Pb2HgZn3Te6 (P3m1)

This crystal was built from Cd2HgZn3S6 (P3m1; itself made from ZnS by substitution) by replacing S by Te, then replacing Cd by Pb.

Method
The geometry is from r2SCAN (our DFT code, 500 eV cutoff) under symmetry constraints. Values from the hybrid HSE06 (our DFT code) and PBEsol (our DFT code) follow a separate relaxation.

Computing times, on virtual CPUs of a shared Intel Xeon server
Method | k-points | One run
r2SCAN (our DFT code) | 7×7×1 | 3 min on 2 CPUs
PBEsol (our DFT code) | 7×7×1 | 2.8 min on 1 CPU
GLLB-SC (GPAW) | 7×7×1 | not given
MS0 (VASP) | 7×7×1 | not given
PBEsol0 (VASP) | 4×4×1 | not given
HSE06 (our DFT code) | 4×4×1 | 7.4 min on 2 CPUs
One run is the wall time to compute the 12-atom cell from scratch, at fixed geometry with those k-points, plus any analysis of its bands, orbitals and charges, which differs between methods. Semilocal runs correct the energies, forces and stresses of HSE06 (our DFT code) for a coarse k-mesh, and a single run's time leaves them out.

A machine-learned potential finds that this structure, once disturbed, distorts and gains at least 47 meV per atom. Spin-orbit coupling is left out of the properties listed below, though the crystal holds Hg, Pb and Te. The HSE06 k-mesh is coarse, which can put its gap about 0.05 eV off.

Structure
data_Pb2HgZn3Te6
_symmetry_space_group_name_H-M 'P3m1'
_symmetry_Int_Tables_number 156
_cell_length_a 4.447
_cell_length_b 4.447
_cell_length_c 24.44
_cell_angle_alpha 90
_cell_angle_beta 90
_cell_angle_gamma 120
loop_
_atom_site_label
_atom_site_fract_x
_atom_site_fract_y
_atom_site_fract_z
Te1 0.3333 0.6667 0.9154
Te2 0.6667 0.3333 0.4702
Te3 0.6667 0.3333 0.7737
Te4 0.3333 0.6667 0.3277
Te5 0 0 0.6315
Te6 0 0 0.1199
Zn1 0.3333 0.6667 0.8045
Zn2 0.6667 0.3333 0.3602
Zn3 0.6667 0.3333 0.6628
Pb1 0.3333 0.6667 0.188
Pb2 0 0 0.9826
Hg1 0 0 0.5134

Properties
Method | Band gap (eV) | Formation energy (eV/atom) | Volume per atom (Å³) | Harmonic-mean electron mass (m_e)
r2SCAN | 0.47 | −0.379 | 34.88 | 0.611
HSE06 | 0.88 | −0.414 | 35.20 | n/a
PBEsol | 0.31 | −0.234 | 33.83 | 0.505

In r2SCAN the gap is indirect; the valence edge is mainly Te p; the conduction edge is mainly Pb p and Te p. The hybrid PBEsol0 in the program VASP disagrees on the band gap, giving 1.41 eV.

Stability
At 0 K, r2SCAN finds a vibration that is very soft or unstable.